Relaxed structures: Hf2ZrNbN4

Films of Hf2ZrNbN4 with (11-20) faces were cut to different thicknesses. Each has the bulk's composition, and bare surfaces. The in-plane lattice was held at the bulk's, and all atoms relaxed.

Hf2ZrNbN4 (P-6m2), relaxed in PBEsol:
{"group": "P-6m2", "cell": {"a": 3.088, "c": 10.892}, "sites": [["Hf", "2h", "1/3", "2/3", 0.2494], ["N", "2i", "2/3", "1/3", 0.1277], ["N", "2i", "2/3", "1/3", 0.3797], ["Nb", "1b", 0, 0, 0.5], ["Zr", "1a", 0, 0, 0]]}

The (11-20) surface of Hf2ZrNbN4 (P-6m2), 4.6 Å film, relaxed in r2SCAN:
24
Lattice="10.9821 0 0 0 5.3793 0 0 0 16.0858" pbc="T T F"
Zr 0 3.006 6.506
Hf 2.837 0.611 6.569
Hf 8.145 0.611 6.569
N 1.397 4.503 6.579
N 4.174 4.46 6.626
N 6.808 4.46 6.626
N 9.585 4.503 6.579
Nb 5.491 2.955 6.672
Zr 0 0.07 8.043
Nb 5.491 0.119 8.043
N 1.392 1.789 8.043
N 4.12 1.78 8.043
N 6.862 1.78 8.043
N 9.59 1.789 8.043
Hf 2.755 3.505 8.043
Hf 8.228 3.505 8.043
Nb 5.491 2.955 9.414
Hf 2.837 0.611 9.517
Hf 8.145 0.611 9.517
N 1.397 4.503 9.507
N 4.174 4.46 9.46
N 6.808 4.46 9.46
N 9.585 4.503 9.507
Zr 0 3.006 9.58

The (11-20) surface of Hf2ZrNbN4 (P-6m2), 4.6 Å film, relaxed in PBEsol:
24
Lattice="10.892 0 0 0 5.3489 0 0 0 16.0858" pbc="T T F"
Zr 0 2.948 6.519
Hf 2.79 0.626 6.578
Hf 8.102 0.626 6.578
N 1.384 4.459 6.581
N 4.141 4.459 6.634
N 6.751 4.459 6.634
N 9.508 4.459 6.581
Nb 5.446 2.95 6.69
Zr 0 0.054 8.043
Nb 5.446 0.135 8.043
N 1.376 1.769 8.043
N 4.087 1.765 8.043
N 6.805 1.765 8.043
N 9.516 1.769 8.043
Hf 2.73 3.478 8.043
Hf 8.162 3.478 8.043
Nb 5.446 2.95 9.396
Hf 2.79 0.626 9.508
Hf 8.102 0.626 9.508
N 1.384 4.459 9.505
N 4.141 4.459 9.452
N 6.751 4.459 9.452
N 9.508 4.459 9.505
Zr 0 2.948 9.567

The (11-20) surface of Hf2ZrNbN4 (P-6m2), 6.2 Å film, relaxed in r2SCAN:
32
Lattice="10.9821 0 0 0 5.3793 0 0 0 17.6287" pbc="T T F"
Zr 0 2.991 6.459
Hf 2.798 0.627 6.582
Hf 8.184 0.627 6.582
N 1.392 4.503 6.599
N 9.59 4.503 6.599
Nb 5.491 2.977 6.684
N 4.175 4.461 6.672
N 6.807 4.461 6.672
N 1.399 1.779 7.861
N 9.583 1.779 7.861
N 4.156 1.792 7.978
N 6.826 1.792 7.978
Hf 2.746 3.526 8.026
Hf 8.236 3.526 8.026
Zr 0 0.03 8.054
Nb 5.491 0.074 8.056
Hf 2.746 0.836 9.603
Hf 8.236 0.836 9.603
Zr 0 2.72 9.575
Nb 5.491 2.764 9.572
N 4.156 4.482 9.651
N 6.826 4.482 9.651
N 1.399 4.469 9.768
N 9.583 4.469 9.768
Nb 5.491 0.287 10.944
N 1.392 1.813 11.03
N 4.175 1.771 10.956
N 6.807 1.771 10.956
N 9.59 1.813 11.03
Hf 2.798 3.317 11.046
Hf 8.184 3.317 11.046
Zr 0 0.302 11.17

The (11-20) surface of Hf2ZrNbN4 (P-6m2), 6.2 Å film, relaxed in PBEsol:
32
Lattice="10.892 0 0 0 5.3489 0 0 0 17.6287" pbc="T T F"
Zr 0 2.947 6.475
Hf 2.778 0.644 6.58
Hf 8.114 0.644 6.58
N 1.38 4.475 6.599
N 9.512 4.475 6.599
Nb 5.446 2.938 6.692
N 4.144 4.451 6.673
N 6.748 4.451 6.673
N 1.381 1.77 7.892
N 9.511 1.77 7.892
N 4.123 1.778 7.995
N 6.769 1.778 7.995
Hf 2.723 3.501 8.02
Hf 8.169 3.501 8.02
Zr 0 0.033 8.052
Nb 5.446 0.071 8.064
Hf 2.723 0.826 9.609
Hf 8.169 0.826 9.609
Zr 0 2.707 9.577
Nb 5.446 2.745 9.565
N 4.123 4.452 9.633
N 6.769 4.452 9.633
N 1.381 4.444 9.737
N 9.511 4.444 9.737
Nb 5.446 0.264 10.937
N 1.38 1.8 11.029
N 4.144 1.776 10.956
N 6.748 1.776 10.956
N 9.512 1.8 11.029
Hf 2.778 3.319 11.049
Hf 8.114 3.319 11.049
Zr 0 0.272 11.154

The (11-20) surface of Hf2ZrNbN4 (P-6m2), 7.7 Å film, relaxed in r2SCAN:
40
Lattice="10.9821 0 0 0 5.3793 0 0 0 19.1716" pbc="T T F"
Zr 0 2.987 6.43
Hf 2.825 0.64 6.564
Hf 8.157 0.64 6.564
N 1.406 4.508 6.552
N 9.576 4.508 6.552
Nb 5.491 2.942 6.685
N 4.194 4.463 6.672
N 6.788 4.463 6.672
N 1.401 1.793 7.859
N 9.581 1.793 7.859
Zr 0 0.021 8.002
N 4.15 1.8 8.032
N 6.832 1.8 8.032
Hf 2.728 3.549 8
Hf 8.254 3.549 8
Nb 5.491 0.053 8.077
Hf 2.745 0.837 9.586
Hf 8.237 0.837 9.586
Zr 0 2.696 9.586
Nb 5.491 2.709 9.586
N 1.396 4.463 9.586
N 4.156 4.49 9.586
N 6.826 4.49 9.586
N 9.586 4.463 9.586
Nb 5.491 0.053 11.094
N 4.15 1.8 11.139
N 6.832 1.8 11.139
Zr 0 0.021 11.169
Hf 2.728 3.549 11.172
Hf 8.254 3.549 11.172
N 1.401 1.793 11.313
N 9.581 1.793 11.313
Nb 5.491 2.942 12.487
N 4.194 4.463 12.5
N 6.788 4.463 12.5
Hf 2.825 0.64 12.607
Hf 8.157 0.64 12.607
N 1.406 4.508 12.62
N 9.576 4.508 12.62
Zr 0 2.987 12.742

The (11-20) surface of Hf2ZrNbN4 (P-6m2), 7.7 Å film, relaxed in PBEsol:
40
Lattice="10.892 0 0 0 5.3489 0 0 0 19.1716" pbc="T T F"
Zr 0 2.944 6.454
Hf 2.802 0.652 6.559
Hf 8.09 0.652 6.559
N 1.394 4.478 6.564
N 9.498 4.478 6.564
Nb 5.446 2.909 6.696
N 4.162 4.452 6.676
N 6.73 4.452 6.676
N 1.384 1.779 7.897
N 9.508 1.779 7.897
Zr 0 0.02 8.013
N 4.119 1.786 8.047
N 6.773 1.786 8.047
Hf 2.712 3.525 8.007
Hf 8.18 3.525 8.007
Nb 5.446 0.054 8.087
Hf 2.718 0.847 9.586
Hf 8.174 0.847 9.586
Zr 0 2.676 9.586
Nb 5.446 2.694 9.586
N 1.38 4.443 9.586
N 9.512 4.443 9.586
N 4.125 4.461 9.586
N 6.767 4.461 9.586
Nb 5.446 0.054 11.085
N 4.119 1.786 11.124
N 6.773 1.786 11.124
Zr 0 0.02 11.158
Hf 2.712 3.525 11.165
Hf 8.18 3.525 11.165
N 1.384 1.779 11.275
N 9.508 1.779 11.275
Nb 5.446 2.909 12.476
N 4.162 4.452 12.496
N 6.73 4.452 12.496
Hf 2.802 0.652 12.612
Hf 8.09 0.652 12.612
N 1.394 4.478 12.607
N 9.498 4.478 12.607
Zr 0 2.944 12.717
